Relaxed structures from a DFT study of Sb on C's site in C (Fd-3m); neutral

They can include metastable forms, forms that only their symmetry keeps from distorting, and reference structures, such as a clean host or a free molecule. Many lattices were held, and may come from another functional.

A supercell with the defect (63 C and 1 Sb atoms, net moment 1 μB), relaxed in r2SCAN:
64
Lattice="0 0 7.1222 0 -7.1222 0 7.1222 0 0" pbc="T T T"
Sb 0.446 -6.677 0.445
C 4.007 -6.677 0.445
C 2.28 -4.842 0.422
C 0.445 -3.116 0.445
C 4.007 -3.116 0.445
C 5.733 -1.39 0.422
C 5.733 -4.842 0.468
C 2.28 -1.39 0.468
C 3.124 -5.787 1.335
C 1.336 -3.999 1.335
C 4.866 -3.976 1.337
C 3.147 -2.257 1.337
C 6.677 -2.234 1.335
C 4.889 -0.445 1.335
C 6.481 -5.59 1.532
C 1.533 -0.642 1.533
C 3.998 -4.891 2.232
C 2.232 -3.125 2.232
C 5.781 -3.108 2.232
C 4.015 -1.342 2.232
C 2.28 -6.7 2.28
C 5.733 -6.654 2.28
C 0.422 -4.842 2.28
C 0.469 -1.39 2.28
C 1.336 -5.787 3.124
C 4.866 -5.785 3.147
C 3.112 -4.01 3.112
C 6.676 -3.976 3.147
C 1.338 -2.257 3.147
C 4.901 -2.222 3.112
C 3.147 -0.447 3.147
C 6.677 -0.445 3.124
C 0.445 -6.677 4.006
C 4.007 -6.677 4.006
C 2.232 -4.891 3.998
C 5.781 -4.891 4.015
C 0.445 -3.116 4.006
C 4.007 -3.116 4.006
C 2.232 -1.342 4.015
C 5.781 -1.342 3.998
C 3.147 -5.785 4.866
C 6.677 -5.787 4.889
C 1.338 -3.976 4.866
C 4.901 -4.01 4.9
C 6.676 -2.257 4.866
C 3.112 -2.222 4.9
C 1.336 -0.445 4.889
C 4.866 -0.447 4.866
C 2.28 -6.654 5.732
C 5.733 -6.7 5.732
C 0.469 -4.842 5.732
C 0.422 -1.39 5.732
C 4.015 -4.891 5.781
C 2.232 -3.108 5.781
C 5.781 -3.125 5.781
C 3.998 -1.342 5.781
C 1.533 -5.59 6.48
C 6.481 -0.642 6.48
C 4.889 -5.787 6.677
C 3.147 -3.976 6.675
C 6.677 -3.999 6.677
C 4.866 -2.257 6.675
C 1.336 -2.234 6.677
C 3.124 -0.445 6.677

A supercell with the defect (215 C and 1 Sb atoms, net moment 1 μB), relaxed in r2SCAN:
216
Lattice="0 0 10.6834 0 -10.6834 0 10.6834 0 0" pbc="T T T"
Sb 0.484 -10.278 0.406
C 4.017 -10.237 0.447
C 7.554 -10.24 0.443
C 5.786 -8.454 0.444
C 2.29 -8.382 0.418
C 0.447 -6.663 0.443
C 4.031 -6.652 0.442
C 7.549 -6.659 0.446
C 2.23 -4.893 0.445
C 5.788 -4.898 0.444
C 9.345 -4.895 0.444
C 0.444 -3.127 0.447
C 7.542 -3.14 0.442
C 9.272 -1.4 0.418
C 5.783 -1.34 0.445
C 9.295 -8.405 0.46
C 4.028 -3.137 0.451
C 2.284 -1.393 0.475
C 3.135 -9.347 1.336
C 6.669 -9.346 1.338
C 4.901 -7.561 1.335
C 1.338 -7.546 1.332
C 8.42 -7.53 1.335
C 3.123 -5.78 1.336
C 6.67 -5.779 1.336
C 10.236 -5.779 1.338
C 1.339 -4.011 1.34
C 4.907 -4.016 1.337
C 8.451 -4.011 1.335
C 6.67 -2.233 1.336
C 10.238 -2.245 1.336
C 4.901 -0.449 1.34
C 8.436 -0.448 1.332
C 3.164 -2.274 1.35
C 10.068 -9.178 1.505
C 1.535 -0.645 1.565
C 5.786 -10.239 2.229
C 4.012 -8.455 2.228
C 7.552 -8.451 2.233
C 2.23 -6.67 2.228
C 5.786 -6.674 2.228
C 9.341 -6.661 2.233
C 0.446 -4.895 2.229
C 4.011 -4.899 2.23
C 7.564 -4.896 2.228
C 2.239 -3.137 2.24
C 5.789 -3.121 2.23
C 9.345 -3.121 2.228
C 4.028 -1.349 2.24
C 7.56 -1.339 2.228
C 2.29 -10.266 2.302
C 9.295 -10.223 2.278
C 0.43 -8.405 2.278
C 0.472 -1.4 2.302
C 1.338 -9.351 3.137
C 4.901 -9.348 3.123
C 3.116 -7.566 3.117
C 6.671 -7.563 3.12
C 1.337 -5.783 3.122
C 4.897 -5.788 3.118
C 8.453 -5.781 3.12
C 3.122 -4.015 3.124
C 6.678 -4.007 3.118
C 10.238 -4.011 3.123
C 4.905 -2.232 3.124
C 8.457 -2.226 3.117
C 6.673 -0.447 3.122
C 10.242 -0.448 3.137
C 8.42 -9.348 3.153
C 10.238 -7.53 3.153
C 1.339 -2.273 3.167
C 3.164 -0.449 3.167
C 0.447 -10.24 4.02
C 4.031 -10.241 4.032
C 7.549 -10.237 4.025
C 2.23 -8.455 4.013
C 5.786 -8.455 4.01
C 9.341 -8.451 4.022
C 0.444 -6.659 4.025
C 4.008 -6.676 4.007
C 7.565 -6.675 4.008
C 2.23 -4.9 4.013
C 5.787 -4.897 4.008
C 9.345 -4.896 4.01
C 0.448 -3.14 4.032
C 4.01 -3.12 4.012
C 7.567 -3.118 4.007
C 2.238 -1.348 4.032
C 5.79 -1.339 4.013
C 9.346 -1.339 4.013
C 3.123 -9.347 4.903
C 6.67 -9.348 4.904
C 10.236 -9.346 4.904
C 1.337 -7.561 4.901
C 4.897 -7.565 4.896
C 8.453 -7.563 4.903
C 3.118 -5.786 4.897
C 6.676 -5.786 4.898
C 10.238 -5.779 4.904
C 1.336 -4.017 4.908
C 4.898 -4.008 4.9
C 8.456 -4.007 4.896
C 3.123 -2.233 4.912
C 6.677 -2.227 4.897
C 10.237 -2.233 4.903
C 1.34 -0.45 4.908
C 4.907 -0.446 4.908
C 8.452 -0.447 4.901
C 2.23 -10.238 5.79
C 5.788 -10.239 5.786
C 9.345 -10.239 5.788
C 0.446 -8.454 5.788
C 4.011 -8.454 5.785
C 7.564 -8.455 5.788
C 2.23 -6.671 5.783
C 5.787 -6.675 5.786
C 9.345 -6.674 5.788
C 0.446 -4.898 5.786
C 4.008 -4.896 5.788
C 7.565 -4.897 5.786
C 2.229 -3.119 5.792
C 5.786 -3.117 5.788
C 9.344 -3.121 5.785
C 0.445 -1.34 5.79
C 4.01 -1.339 5.792
C 7.561 -1.339 5.783
C 1.339 -9.343 6.672
C 4.907 -9.347 6.667
C 8.451 -9.348 6.672
C 3.122 -7.56 6.669
C 6.678 -7.565 6.677
C 10.238 -7.561 6.672
C 1.336 -5.775 6.667
C 4.898 -5.784 6.676
C 8.456 -5.788 6.677
C 3.116 -4.005 6.679
C 6.674 -4.008 6.676
C 10.237 -4.016 6.667
C 1.335 -2.23 6.676
C 4.895 -2.226 6.679
C 8.45 -2.232 6.669
C 3.12 -0.445 6.676
C 6.665 -0.446 6.667
C 10.234 -0.449 6.672
C 4.028 -10.232 7.546
C 7.542 -10.241 7.543
C 2.239 -8.443 7.546
C 0.448 -6.652 7.543
C 0.439 -3.137 7.546
C 9.334 -1.349 7.546
C 0.444 -10.237 7.557
C 5.789 -8.454 7.562
C 9.345 -8.455 7.562
C 4.01 -6.671 7.563
C 7.567 -6.676 7.566
C 2.229 -4.891 7.564
C 5.786 -4.896 7.566
C 9.344 -4.899 7.562
C 4.005 -3.115 7.569
C 7.561 -3.12 7.563
C 2.226 -1.336 7.565
C 5.781 -1.339 7.564
C 3.164 -9.333 8.409
C 10.238 -9.347 8.439
C 1.339 -7.517 8.41
C 10.223 -2.274 8.409
C 1.331 -0.44 8.448
C 8.407 -0.449 8.41
C 6.67 -9.347 8.45
C 4.905 -7.56 8.451
C 8.457 -7.566 8.457
C 3.123 -5.772 8.451
C 6.677 -5.786 8.456
C 10.237 -5.78 8.45
C 1.335 -4.008 8.453
C 4.895 -4.005 8.457
C 8.45 -4.015 8.451
C 3.113 -2.223 8.461
C 6.662 -2.233 8.451
C 4.898 -0.445 8.453
C 9.272 -10.266 9.284
C 2.284 -10.209 9.29
C 5.783 -10.238 9.343
C 7.56 -8.455 9.344
C 0.472 -8.382 9.284
C 4.028 -8.443 9.335
C 2.238 -6.651 9.335
C 5.79 -6.671 9.344
C 9.346 -6.67 9.344
C 0.445 -4.893 9.343
C 4.01 -4.891 9.344
C 7.561 -4.9 9.344
C 2.226 -3.119 9.347
C 5.781 -3.119 9.344
C 9.334 -3.137 9.335
C 0.415 -1.393 9.29
C 4.009 -1.336 9.347
C 7.541 -1.348 9.335
C 1.535 -9.118 10.039
C 10.008 -0.645 10.039
C 8.436 -9.351 10.236
C 4.901 -9.343 10.235
C 6.673 -7.561 10.236
C 3.164 -7.517 10.235
C 10.242 -7.546 10.236
C 1.34 -5.776 10.233
C 4.907 -5.775 10.237
C 8.452 -5.783 10.236
C 3.12 -4.008 10.238
C 6.665 -4.017 10.237
C 10.234 -4.011 10.235
C 8.407 -2.273 10.235
C 1.331 -2.235 10.243
C 4.898 -2.23 10.238
C 3.125 -0.44 10.243
C 6.666 -0.45 10.233

A supercell with the defect (63 C and 1 Sb atoms, net moment 1 μB), relaxed in HSE06 with r2SCAN's correction to the forces for the k-mesh:
64
Lattice="0 0 7.0868 0 -7.0868 0 7.0868 0 0" pbc="T T T"
Sb 0.444 -6.645 0.442
C 3.987 -6.645 0.442
C 2.269 -4.819 0.421
C 0.444 -3.101 0.442
C 3.987 -3.101 0.442
C 5.705 -1.384 0.421
C 5.705 -4.819 0.463
C 2.269 -1.384 0.463
C 3.106 -5.757 1.329
C 1.328 -3.979 1.329
C 4.841 -3.955 1.331
C 3.13 -2.244 1.331
C 6.643 -2.221 1.329
C 4.864 -0.442 1.329
C 6.446 -5.56 1.527
C 1.525 -0.639 1.527
C 3.979 -4.867 2.22
C 2.221 -3.109 2.22
C 5.753 -3.093 2.22
C 3.995 -1.335 2.22
C 2.269 -6.666 2.268
C 5.705 -6.624 2.268
C 0.423 -4.819 2.268
C 0.465 -1.384 2.268
C 1.328 -5.757 3.108
C 4.841 -5.755 3.132
C 3.096 -3.989 3.098
C 6.641 -3.955 3.132
C 1.33 -2.244 3.132
C 4.875 -2.211 3.098
C 3.13 -0.444 3.132
C 6.643 -0.442 3.108
C 0.444 -6.645 3.985
C 3.987 -6.645 3.985
C 2.221 -4.867 3.978
C 5.753 -4.867 3.993
C 0.444 -3.101 3.985
C 3.987 -3.101 3.985
C 2.221 -1.335 3.993
C 5.753 -1.335 3.978
C 3.13 -5.755 4.842
C 1.33 -3.955 4.842
C 6.641 -2.244 4.842
C 4.841 -0.444 4.842
C 6.643 -5.757 4.866
C 4.875 -3.989 4.876
C 3.096 -2.211 4.876
C 1.328 -0.442 4.866
C 5.705 -6.666 5.703
C 2.269 -6.624 5.703
C 0.465 -4.819 5.703
C 0.423 -1.384 5.703
C 3.995 -4.867 5.751
C 2.221 -3.093 5.751
C 5.753 -3.109 5.751
C 3.979 -1.335 5.751
C 1.525 -5.56 6.448
C 6.446 -0.639 6.448
C 4.864 -5.757 6.645
C 3.13 -3.955 6.643
C 6.643 -3.979 6.645
C 1.328 -2.221 6.645
C 4.841 -2.244 6.643
C 3.106 -0.442 6.645

A supercell with the defect (63 C and 1 Sb atoms, net moment 1 μB), relaxed in PBEsol with r2SCAN's correction to the forces for the k-mesh:
64
Lattice="0 0 7.1099 0 -7.1099 0 7.1099 0 0" pbc="T T T"
Sb 0.441 -6.662 0.448
C 4 -6.667 0.443
C 2.278 -4.836 0.423
C 0.445 -3.112 0.443
C 4 -3.111 0.443
C 5.724 -1.389 0.423
C 5.722 -4.833 0.465
C 2.278 -1.39 0.464
C 3.117 -5.776 1.334
C 1.332 -3.992 1.334
C 4.855 -3.966 1.337
C 3.14 -2.252 1.335
C 6.665 -2.228 1.334
C 4.881 -0.444 1.334
C 6.458 -5.569 1.541
C 1.535 -0.647 1.534
C 3.992 -4.882 2.227
C 2.228 -3.12 2.227
C 5.771 -3.103 2.227
C 4.009 -1.339 2.227
C 2.278 -6.687 2.274
C 5.722 -6.645 2.277
C 0.423 -4.833 2.277
C 0.466 -1.389 2.274
C 1.332 -5.775 3.118
C 4.855 -5.773 3.143
C 3.106 -4.002 3.108
C 6.662 -3.966 3.143
C 1.335 -2.252 3.142
C 4.891 -2.218 3.108
C 3.141 -0.446 3.142
C 6.664 -0.444 3.118
C 0.445 -6.667 3.998
C 4 -6.667 3.999
C 2.228 -4.883 3.99
C 5.771 -4.882 4.007
C 0.445 -3.111 3.999
C 4 -3.112 3.998
C 2.229 -1.34 4.006
C 5.772 -1.339 3.99
C 3.14 -5.774 4.858
C 6.665 -5.776 4.882
C 1.335 -3.968 4.857
C 4.891 -4.002 4.892
C 6.663 -2.252 4.858
C 3.107 -2.218 4.892
C 1.333 -0.444 4.881
C 4.856 -0.446 4.858
C 5.724 -6.687 5.721
C 2.278 -6.646 5.72
C 0.466 -4.836 5.721
C 0.424 -1.389 5.72
C 4.009 -4.883 5.77
C 2.229 -3.104 5.77
C 5.772 -3.12 5.77
C 3.992 -1.34 5.77
C 1.535 -5.576 6.463
C 6.465 -0.646 6.464
C 4.881 -5.775 6.666
C 3.141 -3.968 6.664
C 6.664 -3.992 6.666
C 4.856 -2.252 6.664
C 1.333 -2.229 6.666
C 3.118 -0.444 6.666
